Relaxed structures: PbCaTa2O6

The amount of N in PbCaTa2O6 was varied, by putting it in place of one O atom (2-fold site) in cells of 20 and 10 atoms. In each cell the atoms and the lattice relaxed.

N substituting for O (2-fold site) in PbCaTa2O6 (I-42m), 8.33% N, relaxed in PBE (VASP):
20
Lattice="-5.6532 0 0 0 0 5.6501 0 8.2222 0" pbc="T T T"
N -2.827 0 0
Pb 0 0 0
Ta -2.827 1.998 0
O -2.827 4.111 0
Ca 0 4.111 0
Ta -2.827 6.224 0
O -1.136 2.143 1.148
O -4.517 6.079 1.148
O -3.979 2.02 1.69
O -1.675 6.202 1.69
Ca -2.827 0 2.825
O 0 0 2.825
Ta 0 2.067 2.825
Pb -2.827 4.111 2.825
O 0 4.111 2.825
Ta 0 6.155 2.825
O -1.675 2.02 3.961
O -3.979 6.202 3.961
O -4.517 2.143 4.502
O -1.136 6.079 4.502

N substituting for O (2-fold site) in PbCaTa2O6 (I-42m), 16.7% N, relaxed in PBE (VASP):
10
Lattice="-5.6234 0 0 0 0 5.6157 -2.8117 4.1457 2.8079" pbc="T T T"
N -2.812 0 0
Pb 0 0 0
O -3.929 2.009 1.698
Ca -2.812 0 2.808
O 0 0 2.808
Ta -5.623 2.15 2.808
O -1.695 2.009 3.918
O -4.506 2.137 4.506
Ta -2.812 1.995 5.616
O -6.74 2.137 6.726
